Cs3RbClI3 (R-3m)

The starting structure is that of CsI (Pm-3m), with 1/4 of the I replaced by Cl and 1/4 of the Cs replaced by Rb in one ordered arrangement.

How was it computed?
The geometry is from PBEsol (Quantum ESPRESSO, 40 Ry cutoff) under symmetry constraints. Single-point runs followed with the hybrid HSE06@PBE (GPAW) and r2SCAN (VASP). Values from the machine-learned potential MACE-MPA-0 follow a separate relaxation.

Computing times, on virtual CPUs of a shared server
Method | k-points | One run
PBEsol (Quantum ESPRESSO) | 4×4×4 | 2.8 min on 2 CPUs
r2SCAN (VASP) | 4×4×4 | not given
HSE06@PBE (GPAW) | 3×3×3 | not given
MACE-MPA-0 | n/a | under 1 s on 1 CPU
One run is the wall time to compute the 8-atom cell from scratch, at fixed geometry with those k-points, plus any analysis of its bands, orbitals and charges, which differs between methods.

A machine-learned potential finds that this structure, once disturbed, distorts and gains at least 11 meV per atom. Spin-orbit coupling is left out of the properties listed below, though the crystal holds I. The formation energy's elemental references include the I2 molecule.

Where are the atoms?
Trigonal, R-3m (No. 166, hexagonal axes), with a = 12.346 Å, c = 7.688 Å
Cl 3b (0, 0, 1/2)
Rb 3a (0, 0, 0)
I 9d (0, 1/2, 1/2)
Cs 9e (0, 1/2, 0)

Cs has 2 Cl at 3.79 and 6 I at 3.79 to 3.84 Å; Rb has 2 Cl at 3.84 and 6 I at 3.79 Å.

What is known of its stability?
At 0 K, MACE-MPA-0 finds it unstable, with imaginary vibration at the zone centre (down to 46i cm⁻¹).

What does the calculation predict?
Property | Method and value
Band gap (eV) | PBEsol gives 3.68, HSE06@PBE gives 4.71, r2SCAN gives 4.41
Formation energy (eV/atom) | PBEsol gives −1.737, MACE-MPA-0 gives −1.699
Volume per atom (Å³) | PBEsol gives 42.28, MACE-MPA-0 gives 46.39
Bulk modulus (GPa) | MACE-MPA-0 gives 11
Shear modulus (GPa) | MACE-MPA-0 gives 6

In PBEsol the gap is direct; the valence edge is mainly I p.